Relaxed structures: HfZr4Ti2N7

The amount of C in HfZr4Ti2N7 was varied, by putting it in place of one N atom (next to 1 Hf, 2 Ti and 3 Zr) in cells of 28 and 14 atoms. In each cell the atoms and the lattice relaxed.

HfZr4Ti2N7 (Cm), relaxed in PBEsol (VASP):
{"group": "Cm", "cell": {"a": 13.75, "b": 3.151, "c": 7.726, "beta": 112.13}, "sites": [["Hf", "2a", 0.1471, 0, 0.9344], ["N", "2a", 0.0732, 0.5, 0.7212], ["N", "2a", 0.1472, 0, 0.4268], ["N", "2a", 0.2189, 0.5, 0.1472], ["N", "2a", 0.2871, 0, 0.8694], ["N", "2a", 0.3536, 0.5, 0.5587], ["N", "2a", 0.4211, 0, 0.2757], ["N", "2a", 0.4987, 0.5, 0.9997], ["Ti", "2a", 0.2874, 0, 0.3536], ["Ti", "2a", 0.3572, 0.5, 0.0766], ["Zr", "2a", 0.0704, 0.5, 0.2151], ["Zr", "2a", 0.2158, 0.5, 0.6416], ["Zr", "2a", 0.4258, 0, 0.7853], ["Zr", "2a", 0.4967, 0.5, 0.4946]]}

C substituting for N (next to 1 Hf, 2 Ti and 3 Zr) in HfZr4Ti2N7 (Cm), 7.14% C, relaxed in r2SCAN (VASP):
28
Lattice="-0.003 -6.3612 -0.0027 6.9417 -1.587 -0.016 4.0041 1.5953 7.2116" pbc="T T T"
N 6.933 -4.777 -0.013
Ti 4.716 -4.723 0.52
Ti 4.727 -1.636 0.522
N 2.579 -4.775 1.047
N 2.582 -1.584 1.049
Zr 7.27 -6.36 1.536
Zr 7.268 -3.175 1.533
N 5.042 -6.358 1.994
N 5.043 -3.176 2.002
Ti 2.97 -3.181 2.524
Ti 2.965 0.005 2.563
N 7.714 -4.769 3.048
N 7.718 -1.582 3.048
Zr 5.43 -4.759 3.563
Zr 5.436 -1.592 3.569
N 3.271 -4.763 4.033
N 3.27 -1.591 4.033
Zr 8.059 -6.373 4.618
Zr 8.052 -3.157 4.614
N 5.827 -3.188 5.204
N 5.846 0.018 5.19
Zr 3.594 -3.176 5.663
Zr 3.606 0.004 5.675
C 8.385 -1.585 6.25
N 8.369 -4.765 6.251
Hf 6.261 -4.765 6.733
Hf 6.249 -1.585 6.725
N 4.015 -4.758 7.207

C substituting for N (next to 1 Hf, 2 Ti and 3 Zr) in HfZr4Ti2N7 (Cm), 7.14% C, relaxed in PBEsol (VASP):
28
Lattice="-0.0033 -6.3149 -0.0021 6.8892 -1.5751 -0.0125 3.9773 1.5833 7.1609" pbc="T T T"
N 6.865 -4.74 -0.009
Ti 4.684 -4.698 0.521
Ti 4.692 -1.614 0.522
N 2.571 -4.739 1.053
N 2.574 -1.573 1.055
Zr 7.221 -6.313 1.527
Zr 7.221 -3.152 1.524
N 5 -6.311 1.978
N 5.002 -3.153 1.983
Ti 2.938 -3.157 2.513
Ti 2.937 0.004 2.541
N 7.665 -4.733 3.031
N 7.668 -1.572 3.035
Zr 5.399 -4.726 3.537
Zr 5.403 -1.579 3.543
N 3.247 -4.73 3.999
N 3.246 -1.577 3.999
Zr 7.996 -6.32 4.592
Zr 7.991 -3.14 4.59
N 5.805 0.014 5.148
N 5.787 -3.162 5.159
Zr 3.575 -3.153 5.62
Zr 3.59 0.004 5.627
N 8.314 -4.73 6.216
C 8.328 -1.573 6.214
Hf 6.205 -4.731 6.688
Hf 6.191 -1.574 6.685
N 10.859 -6.3 7.145

C substituting for N (next to 1 Hf, 2 Ti and 3 Zr) in HfZr4Ti2N7 (Cm), 14.3% C, relaxed in r2SCAN (VASP):
14
Lattice="0 -3.1844 0 -6.9674 1.5922 0.014 2.9483 0 -7.232" pbc="T T T"
N -4.015 -1.592 -7.213
Ti 0.71 0 -6.71
N -1.435 0 -6.163
Zr -3.688 0 -5.669
N 1.05 -1.592 -5.202
Ti -1.039 -1.592 -4.673
N -3.251 -1.592 -4.158
Zr 1.433 0 -3.645
N -0.73 0 -3.18
Zr -2.897 0 -2.572
N -5.127 0 -2.009
Zr -0.4 -1.592 -1.539
C -2.567 -1.592 -0.944
Hf -4.705 -1.592 -0.465

C substituting for N (next to 1 Hf, 2 Ti and 3 Zr) in HfZr4Ti2N7 (Cm), 14.3% C, relaxed in PBEsol (VASP):
14
Lattice="0 -3.1616 0 -6.9123 1.5808 0.0112 2.9222 0 -7.1789" pbc="T T T"
N 2.91 0 -7.175
Ti 0.707 0 -6.656
N -1.416 0 -6.108
Zr -3.658 0 -5.631
N 1.032 -1.581 -5.171
Ti -1.04 -1.581 -4.639
N -3.216 -1.581 -4.126
Zr 1.43 0 -3.621
N -0.727 0 -3.163
Zr -2.879 0 -2.553
N -5.085 0 -2.002
Zr -0.39 -1.581 -1.536
C -2.544 -1.581 -0.933
Hf -4.682 -1.581 -0.46
